Relaxed structures: Ti3Ir2PdZnIn2

In Ti3Ir2PdZnIn2, a fraction x of the Ti atoms was replaced by Hf. Every composition used one cell of 9 atoms with 3 of these sites, and the atoms and the lattice relaxed.

Ti3Ir2PdZnIn2 (Amm2), relaxed in MS-PBEl (VASP):
{"group": "Amm2", "cell": {"a": 3.042, "b": 12.907, "c": 7.501}, "sites": [["In", "4e", 0.5, 0.1381, 0.7249], ["Ir", "4e", 0.5, 0.1651, 0.0871], ["Pd", "2a", 0, 0, 0.5568], ["Ti", "2a", 0, 0, 0.9931], ["Ti", "4d", 0, 0.1894, 0.3752], ["Zn", "2b", 0.5, 0, 0.2899]]}

HfTi2Ir2PdZnIn2 (Amm2), relaxed in PBEsol (GPAW):
{"group": "Amm2", "cell": {"a": 3.093, "b": 13.13, "c": 7.383}, "sites": [["Hf", "2a", 0, 0, 0.0122], ["In", "4e", 0.5, 0.1424, 0.282], ["Ir", "4e", 0.5, 0.1652, 0.9104], ["Pd", "2a", 0, 0, 0.4309], ["Ti", "4d", 0, 0.1867, 0.6297], ["Zn", "2b", 0.5, 0, 0.6986]]}

HfTi2Ir2PdZnIn2 (Amm2), relaxed in MS-PBEl (VASP):
{"group": "Amm2", "cell": {"a": 3.112, "b": 13.124, "c": 7.443}, "sites": [["Hf", "2a", 0, 0, 0.0099], ["In", "4e", 0.5, 0.1414, 0.2815], ["Ir", "4e", 0.5, 0.1653, 0.9115], ["Pd", "2a", 0, 0, 0.4334], ["Ti", "4d", 0, 0.1882, 0.6284], ["Zn", "2b", 0.5, 0, 0.6997]]}

Hf2TiIr2PdZnIn2 (Amm2), relaxed in PBEsol (GPAW):
{"group": "Amm2", "cell": {"a": 3.138, "b": 12.899, "c": 7.604}, "sites": [["Hf", "4d", 0, 0.1919, 0.3782], ["In", "4e", 0.5, 0.1313, 0.7263], ["Ir", "4e", 0.5, 0.1651, 0.0843], ["Pd", "2a", 0, 0, 0.552], ["Ti", "2a", 0, 0, 0.9966], ["Zn", "2b", 0.5, 0, 0.288]]}
